CaLiAl (P-62m)

This crystal was modelled from CaMgAl (P-62m) by replacing Mg by Li.

Method
We optimised the atoms and lattice with plane-wave r2SCAN in our DFT code, keeping the symmetry. We then ran the hybrid HSE06 (our DFT code) on the result. For comparison we relaxed it with PBEsol (our DFT code) and the machine-learned potential PET-OMat-S.

Computing times, on virtual CPUs of a shared Intel Xeon server
Method | k-points | One run
r2SCAN (our DFT code) | 4×4×7 | 53 s on 1 CPU
PBEsol (our DFT code) | 4×4×7 | 21 s on 1 CPU
TM (VASP) | 4×4×7 | not given
rSCAN (GPAW) | 4×4×7 | not given
HSE06 (our DFT code) | 4×4×7 | 2.2 min on 2 CPUs
HSEsol (our DFT code) | 4×4×7 | 2.3 min on 2 CPUs
PET-OMat-S | n/a | under 1 s on 1 CPU
One run is the wall time to compute the 9-atom cell from scratch, at fixed geometry with those k-points, plus any analysis of its bands, orbitals and charges, which differs between methods.

A machine-learned potential finds that this structure, once disturbed, distorts and gains at least 48 meV per atom. HSE06 tends to make a metal's bands too wide and its moments too large, so a GGA is often nearer to measurement. The density of states is a broadened average over interpolated bands, and can be 20% or more from the value at the Fermi level itself.

Structure
Hexagonal, P-62m (No. 189), with a = 8.050 Å, c = 4.103 Å
Li 3g (0, 0.7513, 1/2)
Al 1a (0, 0, 0), 2d (1/3, 2/3, 1/2)
Ca 3f (0, 0.4073, 0)

Stability
At 0 K, PET-OMat-S finds it unstable, with imaginary vibration in a supercell of 18 atoms (down to 136i cm⁻¹).

Properties
Property | r2SCAN | HSE06 | PBEsol | PET-OMat-S
Formation energy (eV/atom) | −0.060 | n/a | −0.049 | −0.065
Volume per atom (Å³) | 25.59 | n/a | 24.62 | 25.06
Bulk modulus (GPa) | n/a | n/a | n/a | 28
Density of states at E_F (states/eV per atom) | 0.94 | 0.79 | 1.02 | n/a
Highest phonon at Γ (cm⁻¹) | n/a | n/a | 304 | 279

It has no band gap in r2SCAN. It has none in HSE06 or HSEsol either. With 6×6×9 k-points in place of 4×4×7, r2SCAN gives a density of states at E_F of 0.86 states/eV per atom.